Relaxed structures: C24H12Cl4N4O2S8

Hydrostatic pressure was applied to C24H12Cl4N4O2S8. The atoms and the lattice relaxed at each pressure.

C24H12Cl4N4O2S8 (P-1), relaxed in LDA (CP2K):
{"group": "P-1", "cell": {"a": 3.575, "b": 11.698, "c": 15.429, "alpha": 94.27, "beta": 95.81, "gamma": 97.62}, "sites": [["C", "2i", 0.029, 0.7482, 0.5016], ["C", "2i", 0.0624, 0.3917, 0.0254], ["C", "2i", 0.0932, 0.5347, 0.9197], ["C", "2i", 0.156, 0.7475, 0.4207], ["C", "2i", 0.1569, 0.1848, 0.3497], ["C", "2i", 0.1722, 0.4233, 0.9428], ["C", "2i", 0.2087, 0.3008, 0.3541], ["C", "2i", 0.327, 0.0396, 0.9022], ["C", "2i", 0.3311, 0.693, 0.2687], ["C", "2i", 0.3751, 0.8101, 0.2769], ["C", "2i", 0.397, 0.9521, 0.8439], ["C", "2i", 0.4869, 0.8889, 0.2151], ["Cl", "2i", 0.1339, 0.2566, 0.0523], ["Cl", "2i", 0.1952, 0.5708, 0.8182], ["H", "2i", 0.2261, 0.1244, 0.2971], ["H", "2i", 0.2321, 0.0383, 0.9668], ["H", "2i", 0.3115, 0.3518, 0.3028], ["H", "2i", 0.3656, 0.8596, 0.8511], ["H", "2i", 0.3659, 0.2255, 0.8884], ["H", "2i", 0.3968, 0.6414, 0.2111], ["N", "2i", 0.4018, 0.1398, 0.8641], ["N", "2i", 0.4875, 0.0027, 0.2291], ["O", "2i", 0.3345, 0.3587, 0.8936], ["S", "2i", 0.0035, 0.8775, 0.5614], ["S", "2i", 0.1139, 0.375, 0.4484], ["S", "2i", 0.1875, 0.6233, 0.3554], ["S", "2i", 0.2916, 0.8762, 0.3764]]}

C24H12Cl4N4O2S8 (P-1), at 1.5 GPa, relaxed in r2SCAN+D3(BJ) (our DFT code):
{"group": "P-1", "cell": {"a": 3.577, "b": 11.659, "c": 15.513, "alpha": 83.94, "beta": 83.51, "gamma": 81.51}, "sites": [["C", "2i", 0.0396, 0.8062, 0.3485], ["C", "2i", 0.0893, 0.6896, 0.3561], ["C", "2i", 0.2618, 0.5746, 0.9405], ["C", "2i", 0.2668, 0.7455, 0.499], ["C", "2i", 0.295, 0.0347, 0.1008], ["C", "2i", 0.3387, 0.6111, 0.022], ["C", "2i", 0.3854, 0.7465, 0.5799], ["C", "2i", 0.3933, 0.3069, 0.2686], ["C", "2i", 0.411, 0.1089, 0.2169], ["C", "2i", 0.4445, 0.46, 0.9211], ["C", "2i", 0.4451, 0.948, 0.1595], ["C", "2i", 0.4522, 0.1893, 0.2778], ["Cl", "2i", 0.144, 0.7499, 0.0435], ["Cl", "2i", 0.3829, 0.4182, 0.8213], ["H", "2i", 0.0346, 0.6362, 0.3073], ["H", "2i", 0.0706, 0.137, 0.7055], ["H", "2i", 0.1582, 0.2182, 0.1141], ["H", "2i", 0.2013, 0.0328, 0.0376], ["H", "2i", 0.2869, 0.3585, 0.2121], ["H", "2i", 0.4976, 0.1444, 0.8463], ["N", "2i", 0.2755, 0.1364, 0.138], ["N", "2i", 0.4843, 0.0051, 0.7683], ["O", "2i", 0.0468, 0.6369, 0.8905], ["S", "2i", 0.1322, 0.8735, 0.4358], ["S", "2i", 0.2404, 0.6192, 0.4522], ["S", "2i", 0.4026, 0.8764, 0.6231], ["S", "2i", 0.4756, 0.3784, 0.3539]]}

C24H12Cl4N4O2S8 (P-1), at 1.5 GPa, relaxed in rVV10 (our DFT code):
{"group": "P-1", "cell": {"a": 3.6, "b": 11.67, "c": 15.556, "alpha": 84.05, "beta": 83.53, "gamma": 81.41}, "sites": [["C", "2i", 0.0397, 0.8061, 0.3471], ["C", "2i", 0.0893, 0.6889, 0.3546], ["C", "2i", 0.2631, 0.575, 0.9402], ["C", "2i", 0.2657, 0.745, 0.4987], ["C", "2i", 0.295, 0.0317, 0.1], ["C", "2i", 0.3386, 0.6117, 0.0221], ["C", "2i", 0.3834, 0.7462, 0.5798], ["C", "2i", 0.3957, 0.3066, 0.2676], ["C", "2i", 0.4135, 0.1074, 0.2162], ["C", "2i", 0.4456, 0.4599, 0.9208], ["C", "2i", 0.4485, 0.9449, 0.1587], ["C", "2i", 0.4542, 0.1885, 0.277], ["Cl", "2i", 0.1411, 0.7516, 0.0443], ["Cl", "2i", 0.3854, 0.4173, 0.82], ["H", "2i", 0.0358, 0.6352, 0.3055], ["H", "2i", 0.0711, 0.1365, 0.7069], ["H", "2i", 0.1552, 0.2168, 0.1132], ["H", "2i", 0.2, 0.0292, 0.0369], ["H", "2i", 0.2875, 0.3584, 0.2112], ["H", "2i", 0.493, 0.1479, 0.8471], ["N", "2i", 0.2747, 0.1344, 0.1372], ["N", "2i", 0.4792, 0.0074, 0.769], ["O", "2i", 0.046, 0.6379, 0.8898], ["S", "2i", 0.1319, 0.8743, 0.435], ["S", "2i", 0.2403, 0.6175, 0.4513], ["S", "2i", 0.4007, 0.8777, 0.6231], ["S", "2i", 0.4793, 0.3795, 0.3531]]}

C24H12Cl4N4O2S8 (P-1), at 1.5 GPa, relaxed in LDA (CP2K):
{"group": "P-1", "cell": {"a": 3.488, "b": 11.373, "c": 15.281, "alpha": 84.04, "beta": 84.25, "gamma": 81.66}, "sites": [["C", "2i", 0.0357, 0.6129, 0.0226], ["C", "2i", 0.0454, 0.31, 0.2669], ["C", "2i", 0.0904, 0.1897, 0.2763], ["C", "2i", 0.1298, 0.3077, 0.6436], ["C", "2i", 0.1718, 0.4604, 0.9204], ["C", "2i", 0.1847, 0.1882, 0.6493], ["C", "2i", 0.2264, 0.5764, 0.9406], ["C", "2i", 0.2717, 0.1073, 0.2159], ["C", "2i", 0.2797, 0.7448, 0.5811], ["C", "2i", 0.4182, 0.9706, 0.8995], ["C", "2i", 0.4572, 0.9411, 0.1604], ["C", "2i", 0.4875, 0.7448, 0.5001], ["Cl", "2i", 0.0804, 0.7535, 0.0458], ["Cl", "2i", 0.3708, 0.4177, 0.8196], ["H", "2i", 0.0308, 0.6388, 0.3061], ["H", "2i", 0.063, 0.1268, 0.7021], ["H", "2i", 0.1704, 0.3624, 0.2094], ["H", "2i", 0.2564, 0.9742, 0.9637], ["H", "2i", 0.4764, 0.778, 0.8879], ["H", "2i", 0.4988, 0.1546, 0.8447], ["N", "2i", 0.2648, 0.9904, 0.2321], ["N", "2i", 0.4621, 0.1342, 0.1364], ["O", "2i", 0.437, 0.6411, 0.8901], ["S", "2i", 0.0891, 0.8777, 0.6238], ["S", "2i", 0.1949, 0.6172, 0.6476], ["S", "2i", 0.3135, 0.3826, 0.5485], ["S", "2i", 0.4366, 0.1228, 0.5609]]}

C24H12Cl4N4O2S8 (P-1), at 3 GPa, relaxed in r2SCAN+D3(BJ) (our DFT code):
{"group": "P-1", "cell": {"a": 3.503, "b": 11.432, "c": 15.346, "alpha": 94.21, "beta": 95.72, "gamma": 98.34}, "sites": [["C", "2i", 0.039, 0.7453, 0.4193], ["C", "2i", 0.2019, 0.4252, 0.9397], ["C", "2i", 0.2393, 0.7445, 0.5005], ["C", "2i", 0.268, 0.1892, 0.7232], ["C", "2i", 0.335, 0.3089, 0.7326], ["C", "2i", 0.357, 0.3864, 0.0213], ["C", "2i", 0.3688, 0.5421, 0.9209], ["C", "2i", 0.3719, 0.1066, 0.7835], ["C", "2i", 0.382, 0.1941, 0.3486], ["C", "2i", 0.3951, 0.972, 0.1013], ["C", "2i", 0.3974, 0.9408, 0.8387], ["C", "2i", 0.4397, 0.313, 0.3563], ["Cl", "2i", 0.1784, 0.2447, 0.0417], ["Cl", "2i", 0.2124, 0.5865, 0.8208], ["H", "2i", 0.214, 0.1364, 0.2948], ["H", "2i", 0.2378, 0.9753, 0.0381], ["H", "2i", 0.2725, 0.7841, 0.1127], ["H", "2i", 0.3331, 0.3675, 0.3078], ["H", "2i", 0.3474, 0.8465, 0.843], ["H", "2i", 0.4988, 0.6389, 0.211], ["N", "2i", 0.2545, 0.9906, 0.7671], ["N", "2i", 0.4146, 0.8672, 0.1371], ["O", "2i", 0.0659, 0.6375, 0.1108], ["S", "2i", 0.0239, 0.1223, 0.6237], ["S", "2i", 0.1642, 0.3818, 0.6473], ["S", "2i", 0.3113, 0.6158, 0.5474], ["S", "2i", 0.4372, 0.8746, 0.5637]]}

C24H12Cl4N4O2S8 (P-1), at 3 GPa, relaxed in rVV10 (our DFT code):
{"group": "P-1", "cell": {"a": 3.529, "b": 11.459, "c": 15.39, "alpha": 94.16, "beta": 95.78, "gamma": 98.34}, "sites": [["C", "2i", 0.041, 0.7451, 0.4195], ["C", "2i", 0.2035, 0.425, 0.9393], ["C", "2i", 0.2409, 0.744, 0.5008], ["C", "2i", 0.2677, 0.1885, 0.7237], ["C", "2i", 0.3341, 0.3085, 0.7334], ["C", "2i", 0.3576, 0.3859, 0.0211], ["C", "2i", 0.3696, 0.5423, 0.9206], ["C", "2i", 0.3712, 0.1055, 0.784], ["C", "2i", 0.3803, 0.1945, 0.3472], ["C", "2i", 0.3942, 0.974, 0.1005], ["C", "2i", 0.3956, 0.9388, 0.8395], ["C", "2i", 0.437, 0.3137, 0.355], ["Cl", "2i", 0.1778, 0.2433, 0.0419], ["Cl", "2i", 0.214, 0.5876, 0.8197], ["H", "2i", 0.2121, 0.1364, 0.2934], ["H", "2i", 0.2361, 0.9778, 0.0372], ["H", "2i", 0.2684, 0.7849, 0.112], ["H", "2i", 0.3305, 0.3686, 0.3063], ["H", "2i", 0.3443, 0.844, 0.8439], ["H", "2i", 0.4977, 0.6391, 0.2103], ["N", "2i", 0.2512, 0.9888, 0.7677], ["N", "2i", 0.4126, 0.8686, 0.1364], ["O", "2i", 0.0661, 0.6381, 0.1117], ["S", "2i", 0.0229, 0.1212, 0.6234], ["S", "2i", 0.1607, 0.3828, 0.6481], ["S", "2i", 0.3135, 0.6143, 0.548], ["S", "2i", 0.4379, 0.8752, 0.5647]]}

C24H12Cl4N4O2S8 (P-1), at 3 GPa, relaxed in LDA (CP2K):
{"group": "P-1", "cell": {"a": 3.424, "b": 11.199, "c": 15.129, "alpha": 84.21, "beta": 85.23, "gamma": 81.47}, "sites": [["C", "2i", 0.0356, 0.6152, 0.0217], ["C", "2i", 0.0382, 0.3117, 0.2657], ["C", "2i", 0.0869, 0.1896, 0.2755], ["C", "2i", 0.1228, 0.3105, 0.6432], ["C", "2i", 0.1711, 0.4584, 0.9202], ["C", "2i", 0.1799, 0.1891, 0.6492], ["C", "2i", 0.2254, 0.5765, 0.9398], ["C", "2i", 0.2725, 0.1053, 0.2156], ["C", "2i", 0.2858, 0.7437, 0.582], ["C", "2i", 0.4126, 0.9763, 0.8989], ["C", "2i", 0.4659, 0.9351, 0.1623], ["C", "2i", 0.4937, 0.7437, 0.5007], ["Cl", "2i", 0.082, 0.7583, 0.0438], ["Cl", "2i", 0.3679, 0.4133, 0.8193], ["H", "2i", 0.0426, 0.6348, 0.3068], ["H", "2i", 0.0555, 0.1271, 0.7019], ["H", "2i", 0.1661, 0.3644, 0.2083], ["H", "2i", 0.249, 0.9813, 0.9632], ["H", "2i", 0.4761, 0.78, 0.8889], ["H", "2i", 0.4855, 0.1625, 0.8412], ["N", "2i", 0.2704, 0.9868, 0.2334], ["N", "2i", 0.4625, 0.1311, 0.1357], ["O", "2i", 0.4372, 0.6416, 0.8888], ["S", "2i", 0.0904, 0.8787, 0.6243], ["S", "2i", 0.2066, 0.6142, 0.649], ["S", "2i", 0.3065, 0.3858, 0.5478], ["S", "2i", 0.4335, 0.1222, 0.5606]]}

C24H12Cl4N4O2S8 (P-1), at 6 GPa, relaxed in r2SCAN+D3(BJ) (our DFT code):
{"group": "P-1", "cell": {"a": 3.401, "b": 11.16, "c": 15.087, "alpha": 94.32, "beta": 94.32, "gamma": 98.28}, "sites": [["C", "2i", 0.0436, 0.7442, 0.418], ["C", "2i", 0.2011, 0.4245, 0.9389], ["C", "2i", 0.2459, 0.7437, 0.4997], ["C", "2i", 0.2659, 0.1896, 0.7249], ["C", "2i", 0.3327, 0.3119, 0.7344], ["C", "2i", 0.3517, 0.3835, 0.0209], ["C", "2i", 0.3715, 0.1939, 0.349], ["C", "2i", 0.3728, 0.5441, 0.9203], ["C", "2i", 0.3728, 0.1044, 0.7847], ["C", "2i", 0.392, 0.9798, 0.1012], ["C", "2i", 0.4052, 0.9325, 0.8364], ["C", "2i", 0.4316, 0.3154, 0.3566], ["Cl", "2i", 0.1644, 0.2387, 0.0407], ["Cl", "2i", 0.2217, 0.5907, 0.8193], ["H", "2i", 0.1957, 0.135, 0.2956], ["H", "2i", 0.2338, 0.9851, 0.0378], ["H", "2i", 0.2738, 0.7861, 0.1097], ["H", "2i", 0.319, 0.3714, 0.3084], ["H", "2i", 0.3602, 0.8355, 0.8381], ["H", "2i", 0.4944, 0.6349, 0.2095], ["N", "2i", 0.261, 0.9859, 0.7656], ["N", "2i", 0.4167, 0.8712, 0.1348], ["O", "2i", 0.0717, 0.6388, 0.112], ["S", "2i", 0.022, 0.1207, 0.6249], ["S", "2i", 0.1579, 0.3862, 0.6488], ["S", "2i", 0.3145, 0.6124, 0.5469], ["S", "2i", 0.446, 0.8767, 0.5628]]}

C24H12Cl4N4O2S8 (P-1), at 6 GPa, relaxed in rVV10 (our DFT code):
{"group": "P-1", "cell": {"a": 3.427, "b": 11.204, "c": 15.136, "alpha": 94.3, "beta": 94.4, "gamma": 98.21}, "sites": [["C", "2i", 0.0453, 0.7441, 0.4183], ["C", "2i", 0.203, 0.4245, 0.9385], ["C", "2i", 0.2471, 0.7433, 0.5001], ["C", "2i", 0.266, 0.189, 0.7253], ["C", "2i", 0.3321, 0.3114, 0.735], ["C", "2i", 0.3532, 0.3832, 0.0207], ["C", "2i", 0.3704, 0.1944, 0.3476], ["C", "2i", 0.3723, 0.1036, 0.7851], ["C", "2i", 0.373, 0.5443, 0.9201], ["C", "2i", 0.3915, 0.9813, 0.1006], ["C", "2i", 0.4029, 0.9311, 0.8372], ["C", "2i", 0.429, 0.3161, 0.3554], ["Cl", "2i", 0.1656, 0.2376, 0.0407], ["Cl", "2i", 0.2223, 0.5918, 0.8184], ["H", "2i", 0.1948, 0.1354, 0.2941], ["H", "2i", 0.2329, 0.9869, 0.0371], ["H", "2i", 0.2696, 0.7869, 0.1092], ["H", "2i", 0.3165, 0.3723, 0.3071], ["H", "2i", 0.3564, 0.834, 0.839], ["H", "2i", 0.493, 0.6354, 0.209], ["N", "2i", 0.2578, 0.9847, 0.7661], ["N", "2i", 0.4146, 0.8722, 0.1343], ["O", "2i", 0.071, 0.6392, 0.1129], ["S", "2i", 0.0212, 0.1198, 0.6246], ["S", "2i", 0.1542, 0.3868, 0.6495], ["S", "2i", 0.316, 0.6111, 0.5475], ["S", "2i", 0.446, 0.8771, 0.5639]]}

C24H12Cl4N4O2S8 (P-1), at 6 GPa, relaxed in LDA (CP2K):
{"group": "P-1", "cell": {"a": 3.33, "b": 10.977, "c": 14.888, "alpha": 84.57, "beta": 86.59, "gamma": 81.52}, "sites": [["C", "2i", 0.0298, 0.314, 0.2639], ["C", "2i", 0.0376, 0.6177, 0.0215], ["C", "2i", 0.0819, 0.1897, 0.2739], ["C", "2i", 0.1128, 0.3134, 0.6429], ["C", "2i", 0.1693, 0.4565, 0.9196], ["C", "2i", 0.1709, 0.1899, 0.6491], ["C", "2i", 0.2248, 0.577, 0.9391], ["C", "2i", 0.2733, 0.1034, 0.2145], ["C", "2i", 0.2919, 0.7428, 0.583], ["C", "2i", 0.4035, 0.9832, 0.8989], ["C", "2i", 0.4837, 0.9279, 0.1648], ["C", "2i", 0.4989, 0.2571, 0.4987], ["Cl", "2i", 0.09, 0.7635, 0.0429], ["Cl", "2i", 0.3625, 0.4094, 0.8178], ["H", "2i", 0.04, 0.1273, 0.7017], ["H", "2i", 0.0609, 0.6303, 0.3078], ["H", "2i", 0.1632, 0.3673, 0.2069], ["H", "2i", 0.2378, 0.99, 0.9633], ["H", "2i", 0.4571, 0.1718, 0.836], ["H", "2i", 0.479, 0.7819, 0.8915], ["N", "2i", 0.2829, 0.9828, 0.2352], ["N", "2i", 0.4603, 0.1276, 0.1334], ["O", "2i", 0.4398, 0.6426, 0.8877], ["S", "2i", 0.0916, 0.8803, 0.6253], ["S", "2i", 0.2192, 0.6107, 0.6504], ["S", "2i", 0.3004, 0.3892, 0.5473], ["S", "2i", 0.4278, 0.1208, 0.5604]]}
